Magnetic moments of Rb2K2V2O5 (P21/c)

The starting structure is that of K4Fe2O5 (P21/c), with Fe replaced by V, and the K on one of its sites replaced by Rb.

VASP relaxed the atoms and the lattice in PBE+U, with PBE PAW potentials (O, K_sv, V_pv, Rb_sv), a 520 eV cutoff, Gaussian smearing of 0.05 eV, U = 3.25 eV on V d and 4×4×2 k-points along the computed cell's own vectors. r2SCAN was run once at that geometry, with no U, from the same starting spins. The spins are collinear and spin–orbit coupling is left out, so no moment has an orbital part. An atom's moment is the part within a sphere round it, so the atoms' moments needn't add up to the cell's. In a test, such moments on V to Ni lay typically 0.2 to 0.4 μB from measured ordered moments. In a test, a search of spin orders like the one below ended with antiparallel spins for three in four known antiferromagnets, and with parallel ones for seven in eight ferromagnets.

Computing times, on virtual CPUs of a shared Intel Xeon server
Method | k-points | Work | Runs | Total CPU time
PBE+U (VASP) | 4×4×2 | 1 cell of 22 atoms, relaxed | 8 | 4.8 h
r2SCAN (VASP) | 4×4×2 | 1 cell of 22 atoms, fixed geometry | 1 | 70 min
A total includes any relaxation, mostly from another method's geometry, and further runs for band edges, spin states, other properties or references, whose cells and meshes can differ.

The PBE+U formation energy is against the pure elements, each relaxed by the same method but with no U on V. It includes the fitted corrections of Wang et al. (2021) that the Materials Project uses: −0.687 eV for each O and −1.700 eV for each V. In a test on known compounds, such values lay typically 0.05 eV per atom from measured enthalpies, and over 0.18 in one case of ten. It doesn't show whether the crystal is stable against other compounds.

Net spin moment of the 22-atom cell: PBE+U gives 0.00 μB, r2SCAN gives 0.00 μB
Formation energy: PBE+U gives −1.973 eV/atom
Volume: PBE+U gives 18.85 Å³ per atom

In PBE+U the state given has antiparallel spins that cancel, and a gap at the computed k-points. Its spins started with sizes of 3 μB on V. The crystal was first relaxed from a start with parallel spins, and two other patterns of signs were then tried at that geometry. The lower lay 18 meV per atom of V below the first state, so it was relaxed in its turn and is the one given. The first had parallel spins, with a net moment of 8.00 μB for this cell. An order that wasn't tried may lie lower. The relaxation kept the symmetry of the atoms and their starting spins. Any distortions of under 0.02 Å were then averaged out.

The crystal is monoclinic (P21/c). Its 22-atom cell in extended XYZ format, in Å:
22
Lattice="6.7247 0 -0.0141 0 6.1404 0 -2.5963 0 10.0471" pbc="T T T"
O 3.446 3.917 2.293
O 0.682 2.224 7.74
O 0.766 4.668 0.941
O 2.148 5.294 7.317
O 4.66 1.598 4.069
O 3.362 0 -0.007
O 3.362 1.473 9.092
O 1.98 0.846 2.716
O 2.064 3.07 5.017
O -0.532 4.543 5.965
K 1.768 2.296 0.171
K 2.36 3.845 9.862
K 3.658 5.366 4.838
K 0.47 0.774 5.195
V 1.074 3.803 6.572
V 2.372 5.407 1.549
V 1.756 0.733 8.484
V 3.055 2.337 3.461
Rb -0.29 3.628 3.355
Rb -1.589 5.583 8.379
Rb 4.419 2.513 6.678
Rb 5.717 0.558 1.654

Spin moments in μB, in the same order of atoms:
PBE+U: 0.01 −0.01 0.01 −0.01 0.01 0.00 −0.01 0.01 0.00 −0.01 0.00 0.00 0.00 0.00 1.86 −1.86 1.86 −1.86 0.00 0.00 0.00 0.00
r2SCAN: 0.01 −0.01 0.00 −0.01 0.00 0.00 0.00 0.01 0.00 0.00 0.00 0.00 0.00 0.00 1.78 −1.78 1.78 −1.78 0.00 0.00 0.00 0.00